Relaxed structures: Ga3Al2N3As2

In Ga3Al2N3As2, every As atom was replaced by P or Sb. Each began in the structure of Ga3Al2N3As2, and the atoms and the lattice relaxed within its symmetry.

Ga3Al2N3As2 (R3m), relaxed in r2SCAN+rVV10+SOC:
{"group": "R3m", "cell": {"a": 3.457, "c": 43.611}, "sites": [["Al", "3a", 0, 0, 0.5995], ["Al", "3a", 0, 0, 0.9881], ["As", "3a", 0, 0, 0.1543], ["As", "3a", 0, 0, 0.3483], ["Ga", "3a", 0, 0, 0.2101], ["Ga", "3a", 0, 0, 0.4039], ["Ga", "3a", 0, 0, 0.7944], ["N", "3a", 0, 0, 0.5564], ["N", "3a", 0, 0, 0.75], ["N", "3a", 0, 0, 0.945]]}

Ga3Al2N3As2 (R3m), relaxed in HSE06:
{"group": "R3m", "cell": {"a": 3.468, "c": 43.629}, "sites": [["Al", "3a", 0, 0, 0.5997], ["Al", "3a", 0, 0, 0.9882], ["As", "3a", 0, 0, 0.1543], ["As", "3a", 0, 0, 0.348], ["Ga", "3a", 0, 0, 0.2102], ["Ga", "3a", 0, 0, 0.4037], ["Ga", "3a", 0, 0, 0.7944], ["N", "3a", 0, 0, 0.5566], ["N", "3a", 0, 0, 0.75], ["N", "3a", 0, 0, 0.945]]}

Ga3Al2N3As2 (R3m), relaxed in HISS:
{"group": "R3m", "cell": {"a": 3.449, "c": 43.273}, "sites": [["Al", "3a", 0, 0, 0.5995], ["Al", "3a", 0, 0, 0.9885], ["As", "3a", 0, 0, 0.1541], ["As", "3a", 0, 0, 0.3482], ["Ga", "3a", 0, 0, 0.2097], ["Ga", "3a", 0, 0, 0.4037], ["Ga", "3a", 0, 0, 0.7946], ["N", "3a", 0, 0, 0.5564], ["N", "3a", 0, 0, 0.7501], ["N", "3a", 0, 0, 0.9451]]}

Ga3Al2N3P2 (R3m), relaxed in r2SCAN:
{"group": "R3m", "cell": {"a": 3.42, "c": 42.595}, "sites": [["Al", "3a", 0, 0, 0.5997], ["Al", "3a", 0, 0, 0.9902], ["Ga", "3a", 0, 0, 0.2082], ["Ga", "3a", 0, 0, 0.403], ["Ga", "3a", 0, 0, 0.7958], ["N", "3a", 0, 0, 0.5556], ["N", "3a", 0, 0, 0.7501], ["N", "3a", 0, 0, 0.9457], ["P", "3a", 0, 0, 0.1534], ["P", "3a", 0, 0, 0.3483]]}

Ga3Al2N3P2 (R3m), relaxed in PBEsol:
{"group": "R3m", "cell": {"a": 3.409, "c": 42.709}, "sites": [["Al", "3a", 0, 0, 0.5997], ["Al", "3a", 0, 0, 0.9899], ["Ga", "3a", 0, 0, 0.2084], ["Ga", "3a", 0, 0, 0.4032], ["Ga", "3a", 0, 0, 0.7956], ["N", "3a", 0, 0, 0.5556], ["N", "3a", 0, 0, 0.7501], ["N", "3a", 0, 0, 0.9455], ["P", "3a", 0, 0, 0.1536], ["P", "3a", 0, 0, 0.3485]]}

Ga3Al2N3P2 (R3m), relaxed in HSE06:
{"group": "R3m", "cell": {"a": 3.418, "c": 42.579}, "sites": [["Al", "3a", 0, 0, 0.5998], ["Al", "3a", 0, 0, 0.9901], ["Ga", "3a", 0, 0, 0.2083], ["Ga", "3a", 0, 0, 0.403], ["Ga", "3a", 0, 0, 0.7958], ["N", "3a", 0, 0, 0.5557], ["N", "3a", 0, 0, 0.7501], ["N", "3a", 0, 0, 0.9457], ["P", "3a", 0, 0, 0.1534], ["P", "3a", 0, 0, 0.3481]]}

Ga3Al2N3P2 (R3m), relaxed in HISS:
{"group": "R3m", "cell": {"a": 3.398, "c": 42.342}, "sites": [["Al", "3a", 0, 0, 0.5996], ["Al", "3a", 0, 0, 0.9903], ["Ga", "3a", 0, 0, 0.2081], ["Ga", "3a", 0, 0, 0.403], ["Ga", "3a", 0, 0, 0.7958], ["N", "3a", 0, 0, 0.5556], ["N", "3a", 0, 0, 0.7502], ["N", "3a", 0, 0, 0.9458], ["P", "3a", 0, 0, 0.1533], ["P", "3a", 0, 0, 0.3483]]}

Ga3Al2N3Sb2 (R3m), unstable to distortion according to a learned potential, relaxed in r2SCAN:
{"group": "R3m", "cell": {"a": 3.139, "c": 60.773}, "sites": [["Al", "3a", 0, 0, 0.0314], ["Al", "3a", 0, 0, 0.4059], ["Ga", "3a", 0, 0, 0.2185], ["Ga", "3a", 0, 0, 0.5955], ["Ga", "3a", 0, 0, 0.7819], ["N", "3a", 0, 0, 0.0626], ["N", "3a", 0, 0, 0.2513], ["N", "3a", 0, 0, 0.4367], ["Sb", "3a", 0, 0, 0.6401], ["Sb", "3a", 0, 0, 0.826]]}

Ga3Al2N3Sb2 (R3m), unstable to distortion according to a learned potential, relaxed in PBEsol:
{"group": "R3m", "cell": {"a": 3.134, "c": 58.15}, "sites": [["Al", "3a", 0, 0, 0.5954], ["Al", "3a", 0, 0, 0.9718], ["Ga", "3a", 0, 0, 0.2174], ["Ga", "3a", 0, 0, 0.4038], ["Ga", "3a", 0, 0, 0.7829], ["N", "3a", 0, 0, 0.563], ["N", "3a", 0, 0, 0.7485], ["N", "3a", 0, 0, 0.9391], ["Sb", "3a", 0, 0, 0.1711], ["Sb", "3a", 0, 0, 0.3569]]}

Ga3Al2N3Sb2 (R3m), unstable to distortion according to a learned potential, relaxed in r2SCAN+rVV10+SOC:
{"group": "R3m", "cell": {"a": 3.131, "c": 59.584}, "sites": [["Al", "3a", 0, 0, 0.5945], ["Al", "3a", 0, 0, 0.9698], ["Ga", "3a", 0, 0, 0.2177], ["Ga", "3a", 0, 0, 0.4044], ["Ga", "3a", 0, 0, 0.7822], ["N", "3a", 0, 0, 0.5631], ["N", "3a", 0, 0, 0.7487], ["N", "3a", 0, 0, 0.938], ["Sb", "3a", 0, 0, 0.1728], ["Sb", "3a", 0, 0, 0.3589]]}

Ga3Al2N3Sb2 (R3m), unstable to distortion according to a learned potential, relaxed in HSE06:
{"group": "R3m", "cell": {"a": 3.129, "c": 59.601}, "sites": [["Al", "3a", 0, 0, 0.0297], ["Al", "3a", 0, 0, 0.405], ["Ga", "3a", 0, 0, 0.2183], ["Ga", "3a", 0, 0, 0.5962], ["Ga", "3a", 0, 0, 0.7817], ["N", "3a", 0, 0, 0.0615], ["N", "3a", 0, 0, 0.252], ["N", "3a", 0, 0, 0.4364], ["Sb", "3a", 0, 0, 0.6423], ["Sb", "3a", 0, 0, 0.8269]]}

Ga3Al2N3Sb2 (R3m), unstable to distortion according to a learned potential, relaxed in HISS:
{"group": "R3m", "cell": {"a": 3.113, "c": 59.837}, "sites": [["Al", "3a", 0, 0, 0.0301], ["Al", "3a", 0, 0, 0.405], ["Ga", "3a", 0, 0, 0.2191], ["Ga", "3a", 0, 0, 0.5965], ["Ga", "3a", 0, 0, 0.7812], ["N", "3a", 0, 0, 0.0615], ["N", "3a", 0, 0, 0.2525], ["N", "3a", 0, 0, 0.4362], ["Sb", "3a", 0, 0, 0.642], ["Sb", "3a", 0, 0, 0.8259]]}

Ga3Al2N3P2 (R3m), held on the lattice of Ga3Al2N3As2, relaxed in r2SCAN:
{"group": "R3m", "cell": {"a": 3.468, "c": 43.665}, "sites": [["Al", "3a", 0, 0, 0.5996], ["Al", "3a", 0, 0, 0.9901], ["Ga", "3a", 0, 0, 0.2081], ["Ga", "3a", 0, 0, 0.403], ["Ga", "3a", 0, 0, 0.7957], ["N", "3a", 0, 0, 0.5559], ["N", "3a", 0, 0, 0.7504], ["N", "3a", 0, 0, 0.9461], ["P", "3a", 0, 0, 0.1531], ["P", "3a", 0, 0, 0.348]]}

Ga3Al2N3P2 (R3m), held on the lattice of Ga3Al2N3As2, relaxed in PBEsol:
{"group": "R3m", "cell": {"a": 3.45, "c": 43.894}, "sites": [["Al", "3a", 0, 0, 0.5995], ["Al", "3a", 0, 0, 0.9898], ["Ga", "3a", 0, 0, 0.2083], ["Ga", "3a", 0, 0, 0.4032], ["Ga", "3a", 0, 0, 0.7955], ["N", "3a", 0, 0, 0.5559], ["N", "3a", 0, 0, 0.7504], ["N", "3a", 0, 0, 0.9459], ["P", "3a", 0, 0, 0.1533], ["P", "3a", 0, 0, 0.3483]]}

Ga3Al2N3P2 (R3m), held on the lattice of Ga3Al2N3As2, relaxed in HSE06:
{"group": "R3m", "cell": {"a": 3.468, "c": 43.629}, "sites": [["Al", "3a", 0, 0, 0.5997], ["Al", "3a", 0, 0, 0.9901], ["Ga", "3a", 0, 0, 0.2082], ["Ga", "3a", 0, 0, 0.4028], ["Ga", "3a", 0, 0, 0.7957], ["N", "3a", 0, 0, 0.556], ["N", "3a", 0, 0, 0.7503], ["N", "3a", 0, 0, 0.9461], ["P", "3a", 0, 0, 0.1532], ["P", "3a", 0, 0, 0.3479]]}

Ga3Al2N3P2 (R3m), held on the lattice of Ga3Al2N3As2, relaxed in HISS:
{"group": "R3m", "cell": {"a": 3.449, "c": 43.27}, "sites": [["Al", "3a", 0, 0, 0.5995], ["Al", "3a", 0, 0, 0.9903], ["Ga", "3a", 0, 0, 0.208], ["Ga", "3a", 0, 0, 0.4029], ["Ga", "3a", 0, 0, 0.7958], ["N", "3a", 0, 0, 0.5558], ["N", "3a", 0, 0, 0.7504], ["N", "3a", 0, 0, 0.9461], ["P", "3a", 0, 0, 0.1531], ["P", "3a", 0, 0, 0.348]]}
